Relaxed structures: Ti6InSb2

Films of Ti6InSb2 with (10-10) faces were cut to different thicknesses. Each has the bulk's composition, and bare surfaces. Indices refer to the conventional cell of the ordered crystal (P-62m). The in-plane lattice was held at the bulk's, and all atoms relaxed.

Ti6InSb2 (P-62m), relaxed in PBEsol (Quantum ESPRESSO):
{"group": "P-62m", "cell": {"a": 7.234, "c": 3.66}, "sites": [["In", "1a", 0, 0, 0], ["Sb", "2d", "1/3", "2/3", 0.5], ["Ti", "3f", 0, 0.4072, 0], ["Ti", "3g", 0, 0.7391, 0.5]]}

The (10-10) surface of Ti6InSb2 (P-62m), 6.3 Å film, relaxed in r2SCAN (VASP):
9
Lattice="3.7349 0 0 0 7.2724 0 0 0 18.1045" pbc="T T F"
Sb 1.867 0.111 6.897
Ti 0 5.248 7.018
Ti 1.867 2.944 7.063
Ti 0 0.346 9.052
In 0 3.175 9.052
Ti 1.867 5.327 9.052
Ti 1.867 2.944 11.042
Ti 0 5.248 11.087
Sb 1.867 0.111 11.207

The (10-10) surface of Ti6InSb2 (P-62m), 6.3 Å film, relaxed in PBEsol (Quantum ESPRESSO):
9
Lattice="3.6609 0 0 0 7.2332 0 0 0 18.1045" pbc="T T F"
Sb 1.83 0.105 6.904
Ti 0 5.198 7.032
Ti 1.83 2.9 7.066
Ti 0 0.392 9.052
In 0 3.184 9.052
Ti 1.83 5.335 9.052
Ti 1.83 2.9 11.039
Ti 0 5.198 11.073
Sb 1.83 0.105 11.201

The (10-10) surface of Ti6InSb2 (P-62m), 12.5 Å film, relaxed in r2SCAN (VASP):
18
Lattice="3.7349 0 0 0 7.2724 0 0 0 24.3731" pbc="T T F"
Sb 1.867 0.188 6.834
Ti 0 5.293 6.815
Ti 1.867 2.954 7.124
Ti 1.867 5.489 8.895
Ti 0 0.567 9.049
In 0 3.491 9.024
Ti 1.867 2.599 10.706
Sb 1.867 7.149 11.105
Ti 0 4.995 11.621
Ti 0 1.358 12.752
Sb 1.867 3.513 13.268
Ti 1.867 6.235 13.667
Ti 0 4.204 15.324
In 0 7.128 15.349
Ti 1.867 1.853 15.478
Ti 1.867 6.59 17.249
Sb 1.867 3.824 17.539
Ti 0 1.657 17.558

The (10-10) surface of Ti6InSb2 (P-62m), 12.5 Å film, relaxed in PBEsol (Quantum ESPRESSO):
18
Lattice="3.6609 0 0 0 7.2332 0 0 0 24.3731" pbc="T T F"
Ti 0 5.231 6.847
Sb 1.83 0.19 6.865
Ti 1.83 2.925 7.15
Ti 1.83 5.488 8.89
Ti 0 0.593 9.075
In 0 3.488 9.053
Ti 1.83 2.569 10.725
Sb 1.83 7.103 11.11
Ti 0 4.962 11.631
Ti 0 1.346 12.742
Sb 1.83 3.487 13.263
Ti 1.83 6.185 13.649
Ti 0 4.209 15.298
In 0 7.105 15.32
Ti 1.83 1.871 15.483
Ti 1.83 6.541 17.223
Ti 0 1.614 17.526
Sb 1.83 3.807 17.508

The (10-10) surface of Ti6InSb2 (P-62m), 18.8 Å film, relaxed in r2SCAN (VASP):
27
Lattice="3.7349 0 0 0 7.2724 0 0 0 30.6416" pbc="T T F"
Sb 1.867 0.232 6.817
Ti 0 5.342 6.79
Ti 1.867 3.003 7.081
Ti 1.867 5.525 8.874
Ti 0 0.6 9.036
In 0 3.525 8.985
Ti 1.867 2.628 10.662
Sb 1.867 7.181 11.094
Ti 0 5.031 11.578
Ti 0 1.403 12.734
Sb 1.867 3.563 13.221
Ti 1.867 6.262 13.671
Ti 1.867 1.809 15.321
Ti 0 4.225 15.321
In 0 7.19 15.321
Ti 1.867 6.262 16.971
Sb 1.867 3.563 17.421
Ti 0 1.403 17.907
Ti 0 5.031 19.063
Sb 1.867 7.181 19.548
Ti 1.867 2.628 19.98
Ti 0 0.6 21.606
In 0 3.525 21.657
Ti 1.867 5.525 21.768
Ti 1.867 3.003 23.56
Sb 1.867 0.232 23.825
Ti 0 5.342 23.852

The (10-10) surface of Ti6InSb2 (P-62m), 18.8 Å film, relaxed in PBEsol (Quantum ESPRESSO):
27
Lattice="3.6609 0 0 0 7.2332 0 0 0 30.6416" pbc="T T F"
Ti 0 5.28 6.846
Sb 1.83 0.236 6.871
Ti 1.83 2.972 7.15
Ti 1.83 5.53 8.893
In 0 3.534 9.049
Ti 0 0.636 9.084
Ti 1.83 2.6 10.704
Sb 1.83 7.139 11.121
Ti 0 5.003 11.619
Ti 0 1.385 12.761
Sb 1.83 3.534 13.238
Ti 1.83 6.212 13.669
Ti 1.83 1.799 15.321
Ti 0 4.198 15.321
In 0 7.139 15.321
Ti 1.83 6.212 16.972
Sb 1.83 3.534 17.404
Ti 0 1.385 17.88
Ti 0 5.003 19.023
Sb 1.83 7.139 19.52
Ti 1.83 2.6 19.937
Ti 0 0.636 21.557
In 0 3.534 21.593
Ti 1.83 5.53 21.749
Ti 1.83 2.972 23.491
Sb 1.83 0.236 23.771
Ti 0 5.28 23.796
